Sr2MgPd4Sb3 (P-4m2)

The starting structure is a calculated one from the Alexandria database (agm004538452).

The geometry is from r2SCAN (our DFT code, 500 eV cutoff) under symmetry constraints. Values from the machine-learned potential PET-MAD-S 1.6, the hybrid HISS (our DFT code) and the hybrid HSE06 (our DFT code) follow a separate relaxation.

Computing times, on virtual CPUs of a shared AMD EPYC server
Method | k-points | One run
r2SCAN (our DFT code) | 7×7×3 | 88 s on 1 CPU
r2SCAN (VASP) | 7×7×3 | not given
r2SCAN+SOC (our DFT code) | 7×7×3 | 96 s on 2 CPUs
HISS (our DFT code) | 7×7×3 | 79 s on 6 CPUs
HSE06 (our DFT code) | 7×7×3 | 68 s on 6 CPUs
PET-MAD-S 1.6 | n/a | under 1 s on 1 CPU
One run is the wall time to compute the 10-atom cell from scratch, at fixed geometry with those k-points, plus any analysis of its bands, orbitals and charges, which differs between methods.

HISS tends to make a metal's bands too wide and its moments too large, so a GGA is often nearer to measurement. HSE06 tends to make a metal's bands too wide and its moments too large, so a GGA is often nearer to measurement. HISS is a doubly range-separated hybrid on PBE, with exact exchange only at middle range. The density of states is a broadened average over interpolated bands, and can be 20% or more from the value at the Fermi level itself. The k-mesh alone can make changes of about 3% in the density of states, so its trend here is hardly resolved.

data_Sr2MgPd4Sb3
_symmetry_space_group_name_H-M 'P-4m2'
_symmetry_Int_Tables_number 115
_cell_length_a 4.591
_cell_length_b 4.591
_cell_length_c 10.826
_cell_angle_alpha 90
_cell_angle_beta 90
_cell_angle_gamma 90
loop_
_atom_site_label
_atom_site_fract_x
_atom_site_fract_y
_atom_site_fract_z
Mg1 0 0 0
Sr1 0 0.5 0.2608
Pd1 0.5 0.5 0.5
Pd2 0 0 0.5
Pd3 0.5 0 0.1275
Sb1 0.5 0.5 0
Sb2 0.5 0 0.3704

Method | Formation energy (eV/atom) | Density of states within 0.4 eV of E_F (states/eV per atom)
r2SCAN | −0.865 | 0.41
PET-MAD-S 1.6 | −0.873 | n/a
HISS | n/a | 0.31
HSE06 | −0.957 | 0.33

At 0 K, PBEsol in our DFT code finds it unstable against strain, though HISS finds no imaginary vibration at the zone centre.